Relaxed structures: GeO2

Films of GeO2 with (001) faces were cut to different thicknesses. Each has the bulk's composition, and bare surfaces. The in-plane lattice was held at the bulk's, and all atoms relaxed.

The (001) surface of GeO2 (Pbcn), 4.8 Å film, relaxed in PBE (Quantum ESPRESSO):
12
Lattice="4.3755 0 0 0 5.4112 0 0 0 17.0803" pbc="T T F"
O 3.286 2.701 6.459
O 3.277 5.407 6.459
Ge 3.783 1.347 7.451
Ge 2.78 4.053 7.451
O 1.125 1.322 7.885
O 1.063 4.028 7.885
O 3.313 1.383 9.195
O 3.25 4.089 9.195
Ge 1.595 1.359 9.63
Ge 0.592 4.064 9.63
O 1.098 0.004 10.621
O 1.089 2.71 10.621

The (001) surface of GeO2 (Pbcn), 7.3 Å film, relaxed in PBE (Quantum ESPRESSO):
18
Lattice="4.3755 0 0 0 5.4112 0 0 0 19.5004" pbc="T T F"
O 3.636 2.019 6.336
O 2.927 4.725 6.336
Ge 3.888 0.545 7.269
Ge 2.675 3.25 7.269
O 1.4 2.244 8.014
O 0.787 4.95 8.014
O 3.26 0.737 8.995
O 3.303 3.443 8.995
Ge 2.188 2.076 9.75
Ge 0 4.782 9.75
O 1.116 0.737 10.505
O 1.072 3.443 10.505
O 2.975 2.244 11.487
O 3.588 4.95 11.487
Ge 0.488 0.545 12.231
Ge 1.7 3.25 12.231
O 0.739 2.019 13.164
O 1.448 4.725 13.164

The (001) surface of GeO2 (Pbcn), 9.7 Å film, relaxed in PBE (Quantum ESPRESSO):
24
Lattice="4.3755 0 0 0 5.4112 0 0 0 21.9205" pbc="T T F"
O 3.637 1.754 6.317
O 2.926 4.46 6.317
Ge 3.801 0.295 7.28
Ge 2.762 3.001 7.28
O 1.408 2.112 8.007
O 0.78 4.817 8.007
O 3.127 0.437 8.99
O 3.436 3.142 8.99
Ge 2.12 1.87 9.733
Ge 0.068 4.576 9.733
O 0.91 0.694 10.529
O 1.278 3.399 10.529
O 3.097 2.012 11.392
O 3.466 4.717 11.392
Ge 4.308 0.835 12.188
Ge 2.256 3.541 12.188
O 0.939 2.269 12.93
O 1.249 4.974 12.93
O 3.596 0.594 13.913
O 2.968 3.3 13.913
Ge 1.613 2.411 14.64
Ge 0.574 5.116 14.64
O 1.45 0.952 15.603
O 0.738 3.657 15.603
